Crystal record: Ag2AuBi (F-43m)

Ag2AuBi was derived from Li2AuBi (F-43m) by replacing Li by Ag.

Method
PBE: plane-wave DFT (VASP), gave the structure
PET-OMat-S: machine-learned potential, relaxed for itself
r2SCAN: meta-GGA DFT (VASP), relaxed for itself
PBEsol: plane-wave DFT (GPAW), relaxed for itself

Computing times, on virtual CPUs of a shared server
Method | k-points | One run
PBE (VASP) | 9×9×9 | not given
PBEsol (GPAW) | 9×9×9 | 88 s on 2 CPUs
r2SCAN (VASP) | 9×9×9 | not given
PET-OMat-S | n/a | under 1 s on 1 CPU
One run is the wall time to compute the 4-atom cell from scratch, at fixed geometry with those k-points, plus any analysis of its bands, orbitals and charges, which differs between methods.

A machine-learned potential finds that this structure, once disturbed, distorts and gains at least 87 meV per atom. The density of states is a broadened average over interpolated bands, and can be 20% or more from the value at the Fermi level itself. The Fermi velocity is from interpolated bands, which at times puts it 10 to 20% too low.

Structure
The crystal is cubic (F-43m). Its primitive cell in fractional coordinates:
a, b, c = 4.934, 4.934, 4.934 Å; α, β, γ = 60°, 60°, 60°
Ag 0.25 0.25 0.25
Ag 0.5 0.5 0.5
Au 0.75 0.75 0.75
Bi 0 0 0

Properties
Property | PBE | PET-OMat-S | r2SCAN | PBEsol
Formation energy (eV/atom) | 0.094 | 0.091 | n/a | n/a
Volume per atom (Å³) | 21.23 | 21.22 | 20.73 | 19.99
Density of states at E_F (states/eV per atom) | 0.50 | n/a | 0.47 | 0.49
Highest phonon at Γ (cm⁻¹) | 86 | 85 | n/a | n/a
Mean Fermi velocity (10⁵ m/s) | 6.9 | n/a | 6.5 | 7.1

It has no band gap in PBE.

Stability
At 0 K, PBE finds no imaginary vibration at the zone centre, though PET-OMat-S finds it unstable against strain. In PBE it is unstable against its elements.